Relaxed structures: CuAlSSe

In CuAlSSe, a fraction x of the Cu atoms was replaced by Ag. Every composition used one cell of 8 atoms with 2 of these sites, and the atoms and the lattice relaxed.

CuAlSSe (Cc), relaxed in PBE (VASP):
{"group": "Cc", "cell": {"a": 7.767, "b": 7.768, "c": 6.639, "beta": 125.28}, "sites": [["Al", "4a", 0.1155, 0.1187, 0.9999], ["Cu", "4a", 0.137, 0.3593, 0.5004], ["S", "4a", 0.0006, 0.1199, 0.2496], ["Se", "4a", 0.4968, 0.1242, 0.2502]]}
